SrHfO2Te (I4mm)

The starting structure is that of La2O2Te (I4/mmm), with La replaced by equal parts of Sr and Hf in one ordered arrangement.

GPAW relaxed the cell in PBE, with GPAW's PBE PAW data sets, plane waves to 800 eV, Gaussian smearing of 0.02 eV. That geometry also served for the hybrid HSE06 (VASP) and mBJ (VASP). A copy was also relaxed with the machine-learned potential SevenNet-0.

Computing times, on virtual CPUs of a shared server
Method | k-points | One run
PBE (GPAW) | 7×7×7 | 3.2 min on 2 CPUs
mBJ (VASP) | 7×7×7 | not given
HSE06 (VASP) | 4×4×4 | not given
SevenNet-0 | n/a | under 1 s on 1 CPU
One run is the wall time to compute the 5-atom cell from scratch, at fixed geometry with those k-points, plus any analysis of its bands, orbitals and charges, which differs between methods.

Spin-orbit coupling is left out of the properties listed below, though the crystal holds Te. In mBJ, the conduction edge lies off the points of symmetry and was only roughly located, which at times puts the electron mass 10% or more off. In mBJ, the valence edge lies off the points of symmetry and was only roughly located, which at times puts the hole mass 10% or more off.

Band gap (eV): PBE gives 0.21, HSE06 gives 0.77, mBJ gives 0.91
Formation energy (eV/atom): PBE gives −2.486, SevenNet-0 gives −2.593
Volume per atom (Å³): PBE gives 19.24, SevenNet-0 gives 18.96
Harmonic-mean electron mass (m_e): mBJ gives 1.199
Harmonic-mean hole mass (m_e): mBJ gives 0.46
Highest TO phonon at Γ (cm⁻¹): PBE gives 514, SevenNet-0 gives 507

At 0 K, PBE finds no imaginary vibration at the zone centre, though PBE in the program VASP finds it unstable against strain.

The crystal is tetragonal (I4mm). Its primitive cell in POSCAR format:
SrHfO2Te
1.0
0 -3.8402 0
-3.8402 0 0
1.9201 -1.9201 -6.5221
O Sr Te Hf
2 1 1 1
Direct
0.7677 0.7323 0.4645
0.2677 0.2323 0.4645
0.6496 0.3504 0.7008
0.9822 0.0178 0.0356
0.3327 0.6673 0.3345

Sr has 4 O at 2.46 and 4 Te at 3.48 Å; Hf has 4 O at 2.10 and 4 Te at 3.34 Å.